Zr2Rh6B (Fm-3m)

This crystal was built from Ti2Rh6B (Fm-3m) by replacing Ti by Zr.

Method
Structure relaxed by r2SCAN in a DFT program. Relaxed separately: the hybrid HSE06 and PBEsol.

Computing times, on virtual CPUs of a shared AMD EPYC server
Method | k-points | One run
r2SCAN | 7×7×7 | 22 s on 1 CPU
PBEsol | 7×7×7 | 12 s on 1 CPU
r2SCAN+D3(BJ) | 7×7×7 | 22 s on 1 CPU
HISS | 7×7×7 | 34 s on 8 CPUs
HSE06 | 7×7×7 | 31 s on 8 CPUs
One run is the wall time to compute the 9-atom cell from scratch, at fixed geometry with those k-points, plus any analysis of its bands, orbitals and charges, which differs between methods.

The resistivity is only the part that phonons cause in a perfect, ordered crystal, by the Boltzmann equation with harmonic phonons and no thermal expansion. In tests, half of 74 compounds measured 1.1 to 2 times r2SCAN's value, or 1.2 to 2.1 times PBEsol's, in part from their defects. A quarter measured more, carbides often several times as much, and a few about a third less than was computed. HSE06 tends to make a metal's bands too wide and its moments too large, so a GGA is often nearer to measurement.

Structure
The crystal is cubic (Fm-3m). Its primitive cell in extended XYZ format, in Å:
9
Lattice="0 4.0073 4.0073 4.0073 0 4.0073 4.0073 4.0073 0" pbc="T T T"
B 0 0 0
Zr 2.004 2.004 2.004
Zr 6.011 6.011 6.011
Rh 2.061 4.007 4.007
Rh 5.954 4.007 4.007
Rh 4.007 2.061 4.007
Rh 4.007 5.954 4.007
Rh 4.007 4.007 2.061
Rh 4.007 4.007 5.954

Properties
Property | r2SCAN | HSE06 | PBEsol
Formation energy (eV/atom) | −0.886 | −1.042 | −0.847
Volume per atom (Å³) | 14.30 | 14.10 | 14.05
Resistivity from phonons at 300 K (mean over directions), in μΩ cm | 15.5 | n/a | 14.2
Bulk modulus (GPa) | n/a | 245 | 245

It has no band gap in r2SCAN, and the states at the Fermi level are mainly Rh d. It has none in HISS or HSE06 either.

Stability
At 0 K, r2SCAN finds no imaginary vibration in a supercell of 72 atoms.